Relaxed structures: Sb2Te3

Hydrostatic pressure was applied to Sb2Te3. The atoms and the lattice relaxed at each pressure.

Sb2Te3 (R-3m), relaxed in PBE+D3(BJ) (GPAW):
{"group": "R-3m", "cell": {"a": 4.264, "c": 29.739}, "sites": [["Sb", "6c", 0, 0, 0.3991], ["Te", "3a", 0, 0, 0], ["Te", "6c", 0, 0, 0.2099]]}

Sb2Te3 (R-3m), relaxed in PBE+D4 (VASP):
{"group": "R-3m", "cell": {"a": 4.273, "c": 29.816}, "sites": [["Sb", "6c", 0, 0, 0.399], ["Te", "3a", 0, 0, 0], ["Te", "6c", 0, 0, 0.2101]]}

Sb2Te3 (R-3m), relaxed in PBE+D3 (SIESTA):
{"group": "R-3m", "cell": {"a": 4.35, "c": 30.2}, "sites": [["Sb", "6c", 0, 0, 0.3988], ["Te", "3a", 0, 0, 0], ["Te", "6c", 0, 0, 0.2111]]}

Sb2Te3 (R-3m), at 1.5 GPa, relaxed in PBE+D3(BJ) (GPAW):
{"group": "R-3m", "cell": {"a": 4.224, "c": 29.354}, "sites": [["Sb", "6c", 0, 0, 0.3995], ["Te", "3a", 0, 0, 0], ["Te", "6c", 0, 0, 0.2086]]}

Sb2Te3 (R-3m), at 1.5 GPa, relaxed in r2SCAN+rVV10 (VASP):
{"group": "R-3m", "cell": {"a": 4.254, "c": 30.243}, "sites": [["Sb", "6c", 0, 0, 0.3982], ["Te", "3a", 0, 0, 0], ["Te", "6c", 0, 0, 0.2121]]}

Sb2Te3 (R-3m), at 3 GPa, relaxed in PBE+D3(BJ) (GPAW):
{"group": "R-3m", "cell": {"a": 4.186, "c": 29.097}, "sites": [["Sb", "6c", 0, 0, 0.3998], ["Te", "3a", 0, 0, 0], ["Te", "6c", 0, 0, 0.2077]]}

Sb2Te3 (R-3m), at 3 GPa, relaxed in r2SCAN+rVV10 (VASP):
{"group": "R-3m", "cell": {"a": 4.221, "c": 29.76}, "sites": [["Sb", "6c", 0, 0, 0.3988], ["Te", "3a", 0, 0, 0], ["Te", "6c", 0, 0, 0.2104]]}

Sb2Te3 (R-3m), at 6 GPa, relaxed in PBE+D3(BJ) (GPAW):
{"group": "R-3m", "cell": {"a": 4.088, "c": 29.056}, "sites": [["Sb", "6c", 0, 0, 0.4001], ["Te", "3a", 0, 0, 0], ["Te", "6c", 0, 0, 0.2063]]}

Sb2Te3 (R-3m), at 6 GPa, relaxed in PBE+D4 (VASP):
{"group": "R-3m", "cell": {"a": 4.095, "c": 29.125}, "sites": [["Sb", "6c", 0, 0, 0.4001], ["Te", "3a", 0, 0, 0], ["Te", "6c", 0, 0, 0.2062]]}

Sb2Te3 (R-3m), at 6 GPa, relaxed in r2SCAN+rVV10 (VASP):
{"group": "R-3m", "cell": {"a": 4.159, "c": 29.189}, "sites": [["Sb", "6c", 0, 0, 0.3995], ["Te", "3a", 0, 0, 0], ["Te", "6c", 0, 0, 0.2085]]}

Sb2Te3 (R-3m), at 6 GPa, relaxed in PBE+D3 (SIESTA):
{"group": "R-3m", "cell": {"a": 4.213, "c": 28.755}, "sites": [["Sb", "6c", 0, 0, 0.4003], ["Te", "3a", 0, 0, 0], ["Te", "6c", 0, 0, 0.2064]]}
